Crystal record: Ga3Al4Sb7 (R3m)

This crystal was modelled from Ga3Al4As7 (R3m; itself made from AlAs by substitution) by replacing As by Sb.

Method
We optimised the atoms and lattice with plane-wave r2SCAN in our DFT code, keeping the symmetry. We then ran the hybrid HSE06 (our DFT code) on the result.

Computing times, on virtual CPUs of a shared AMD EPYC server
Method | k-points | One run
r2SCAN (our DFT code) | 6×6×6 | 1.9 min on 2 CPUs
r2SCAN+D3(BJ) (our DFT code) | 6×6×6 | 66 s on 2 CPUs
OFR2 (VASP) | 6×6×6 | not given
HSE06 (our DFT code) | 4×4×4 | 53 s on 6 CPUs
HISS+SOC (our DFT code) | 4×4×4 | 3.2 min on 16 CPUs
One run is the wall time to compute the 14-atom cell from scratch, at fixed geometry with those k-points, plus any analysis of its bands, orbitals and charges, which differs between methods.

Spin-orbit coupling is left out of the properties listed below, though the crystal holds Sb. For the thermal conductivity, force constants were fitted to randomly displaced supercells, with k-meshes of their own, for the phonons' Boltzmann equation with three-phonon, four-phonon and isotope scattering. The crystal is perfect, ordered and at its 0 K volume, and conduction and scattering by electrons are left out. With r2SCAN or PBEsol, half of about 90 measured crystals came within a fifth and nine in ten within a factor of 2, not counting the softest and most anharmonic, for which no value is given. A random alloy can conduct several times less than an ordered one, and tens of times less if its masses differ widely. A learned potential lacks long-range dipole forces, and is typically 10 to 25% from DFT.

Structure
The crystal is trigonal, R3m (No. 160, hexagonal axes), with a = 4.357 Å, c = 74.605 Å. Its sites are Al 3a (0, 0, 0.0003), 3a (0, 0, 0.1428), 3a (0, 0, 0.5713), 3a (0, 0, 0.2858); Ga 3a (0, 0, 0.7145), 3a (0, 0, 0.4285), 3a (0, 0, 0.8570); Sb 3a (0, 0, 0.6789), 3a (0, 0, 0.3929), 3a (0, 0, 0.1069), 3a (0, 0, 0.8213), 3a (0, 0, 0.5354), 3a (0, 0, 0.2499), 3a (0, 0, 0.9644).

Stability
At 0 K, r2SCAN finds no imaginary vibration at the zone centre.

Properties
Property | Method and value
Band gap (eV) | r2SCAN gives 0.80, HSE06 gives 1.16
Formation energy (eV/atom) | r2SCAN gives −0.249
Volume per atom (Å³) | r2SCAN gives 29.21
Mean lattice thermal conductivity at 300 K (W/(m K)) | r2SCAN gives 34.2

In r2SCAN the gap is direct; the valence edge is mainly Sb p; the conduction edge is mainly Ga s and Sb s. Local-orbital LDA in the program CP2K disagrees on the band gap, giving 0.34 eV. OptB86b-vdW in the program VASP disagrees on the band gap, giving 0.38 eV.